Relaxed structures: LaZn3Al

In LaZn3Al, every Al atom was replaced by Si or Ga. Each began in the structure of LaZn3Al, and the atoms and the lattice relaxed within its symmetry.

LaZn3Al (I4mm), relaxed in SCAN+rVV10 (VASP):
{"group": "I4mm", "cell": {"a": 4.319, "c": 10.317}, "sites": [["Al", "2a", 0, 0, 0.3815], ["La", "2a", 0, 0, 0.0019], ["Zn", "2a", 0, 0, 0.6236], ["Zn", "4b", 0, 0.5, 0.2496]]}

LaZn3Al (I4mm), relaxed in r2SCAN+rVV10 (VASP):
{"group": "I4mm", "cell": {"a": 4.329, "c": 10.414}, "sites": [["Al", "2a", 0, 0, 0.3819], ["La", "2a", 0, 0, 0.0013], ["Zn", "2a", 0, 0, 0.6228], ["Zn", "4b", 0, 0.5, 0.2501]]}

LaZn3Al (I4mm), relaxed in HSE06 (our DFT code):
{"group": "I4mm", "cell": {"a": 4.365, "c": 10.606}, "sites": [["Al", "2a", 0, 0, 0.3831], ["La", "2a", 0, 0, 0.0001], ["Zn", "2a", 0, 0, 0.6208], ["Zn", "4b", 0, 0.5, 0.2511]]}

LaZn3Al (I4mm), relaxed in HISS+SOC (our DFT code):
{"group": "I4mm", "cell": {"a": 4.353, "c": 10.589}, "sites": [["Al", "2a", 0, 0, 0.3828], ["La", "2a", 0, 0, 0.0003], ["Zn", "2a", 0, 0, 0.6211], ["Zn", "4b", 0, 0.5, 0.251]]}

LaZn3Si (I4mm), relaxed in r2SCAN+rVV10 (VASP):
{"group": "I4mm", "cell": {"a": 4.181, "c": 10.607}, "sites": [["La", "2a", 0, 0, 0.9982], ["Si", "2a", 0, 0, 0.3879], ["Zn", "2a", 0, 0, 0.6182], ["Zn", "4b", 0, 0.5, 0.2509]]}

LaZn3Si (I4mm), relaxed in HSE06 (our DFT code):
{"group": "I4mm", "cell": {"a": 4.201, "c": 10.83}, "sites": [["La", "2a", 0, 0, 0.9952], ["Si", "2a", 0, 0, 0.3903], ["Zn", "2a", 0, 0, 0.6171], ["Zn", "4b", 0, 0.5, 0.2518]]}

LaZn3Si (I4mm), relaxed in HISS+SOC (our DFT code):
{"group": "I4mm", "cell": {"a": 4.191, "c": 10.786}, "sites": [["La", "2a", 0, 0, 0.9958], ["Si", "2a", 0, 0, 0.3895], ["Zn", "2a", 0, 0, 0.6167], ["Zn", "4b", 0, 0.5, 0.2521]]}

LaZn3Si (I4mm), relaxed in WC (SIESTA):
{"group": "I4mm", "cell": {"a": 4.139, "c": 10.516}, "sites": [["La", "2a", 0, 0, 0.998], ["Si", "2a", 0, 0, 0.3879], ["Zn", "2a", 0, 0, 0.6186], ["Zn", "4b", 0, 0.5, 0.2509]]}

LaZn3Ga (I4mm), relaxed in PBEsol (our DFT code):
{"group": "I4mm", "cell": {"a": 4.262, "c": 10.38}, "sites": [["Ga", "2a", 0, 0, 0.3848], ["La", "2a", 0, 0, 0.999], ["Zn", "2a", 0, 0, 0.6217], ["Zn", "4b", 0, 0.5, 0.2504]]}

LaZn3Ga (I4mm), relaxed in SCAN+rVV10 (VASP):
{"group": "I4mm", "cell": {"a": 4.272, "c": 10.346}, "sites": [["Ga", "2a", 0, 0, 0.3839], ["La", "2a", 0, 0, 0.9996], ["Zn", "2a", 0, 0, 0.6225], ["Zn", "4b", 0, 0.5, 0.2501]]}

LaZn3Ga (I4mm), relaxed in r2SCAN+rVV10 (VASP):
{"group": "I4mm", "cell": {"a": 4.281, "c": 10.455}, "sites": [["Ga", "2a", 0, 0, 0.3843], ["La", "2a", 0, 0, 0.9993], ["Zn", "2a", 0, 0, 0.6216], ["Zn", "4b", 0, 0.5, 0.2505]]}

LaZn3Ga (I4mm), relaxed in HSE06 (our DFT code):
{"group": "I4mm", "cell": {"a": 4.322, "c": 10.668}, "sites": [["Ga", "2a", 0, 0, 0.385], ["La", "2a", 0, 0, 0.9987], ["Zn", "2a", 0, 0, 0.6195], ["Zn", "4b", 0, 0.5, 0.2515]]}

LaZn3Ga (I4mm), relaxed in HISS+SOC (our DFT code):
{"group": "I4mm", "cell": {"a": 4.308, "c": 10.632}, "sites": [["Ga", "2a", 0, 0, 0.3844], ["La", "2a", 0, 0, 0.9989], ["Zn", "2a", 0, 0, 0.6194], ["Zn", "4b", 0, 0.5, 0.2518]]}

LaZn3Ga (I4mm), relaxed in WC (SIESTA):
{"group": "I4mm", "cell": {"a": 4.235, "c": 10.413}, "sites": [["Ga", "2a", 0, 0, 0.3852], ["La", "2a", 0, 0, 0.0005], ["Zn", "2a", 0, 0, 0.6213], ["Zn", "4b", 0, 0.5, 0.2496]]}

LaZn3Si (I4mm), held on the lattice of LaZn3Al, relaxed in r2SCAN (our DFT code):
{"group": "I4mm", "cell": {"a": 4.345, "c": 10.451}, "sites": [["La", "2a", 0, 0, 0.0007], ["Si", "2a", 0, 0, 0.3855], ["Zn", "2a", 0, 0, 0.6203], ["Zn", "4b", 0, 0.5, 0.2498]]}

LaZn3Si (I4mm), held on the lattice of LaZn3Al, relaxed in PBEsol (our DFT code):
{"group": "I4mm", "cell": {"a": 4.306, "c": 10.35}, "sites": [["La", "2a", 0, 0, 0.9986], ["Si", "2a", 0, 0, 0.3863], ["Zn", "2a", 0, 0, 0.621], ["Zn", "4b", 0, 0.5, 0.2502]]}

LaZn3Si (I4mm), held on the lattice of LaZn3Al, relaxed in r2SCAN+rVV10 (VASP):
{"group": "I4mm", "cell": {"a": 4.329, "c": 10.413}, "sites": [["La", "2a", 0, 0, 0.0006], ["Si", "2a", 0, 0, 0.3855], ["Zn", "2a", 0, 0, 0.6204], ["Zn", "4b", 0, 0.5, 0.2499]]}

LaZn3Si (I4mm), held on the lattice of LaZn3Al, relaxed in HSE06 (our DFT code):
{"group": "I4mm", "cell": {"a": 4.365, "c": 10.607}, "sites": [["La", "2a", 0, 0, 0.9981], ["Si", "2a", 0, 0, 0.3879], ["Zn", "2a", 0, 0, 0.619], ["Zn", "4b", 0, 0.5, 0.2506]]}

LaZn3Si (I4mm), held on the lattice of LaZn3Al, relaxed in HISS+SOC (our DFT code):
{"group": "I4mm", "cell": {"a": 4.354, "c": 10.582}, "sites": [["La", "2a", 0, 0, 0.9986], ["Si", "2a", 0, 0, 0.3873], ["Zn", "2a", 0, 0, 0.6185], ["Zn", "4b", 0, 0.5, 0.2509]]}

LaZn3Si (I4mm), held on the lattice of LaZn3Al, relaxed in WC (SIESTA):
{"group": "I4mm", "cell": {"a": 4.283, "c": 10.351}, "sites": [["La", "2a", 0, 0, 0], ["Si", "2a", 0, 0, 0.3859], ["Zn", "2a", 0, 0, 0.6214], ["Zn", "4b", 0, 0.5, 0.2495]]}
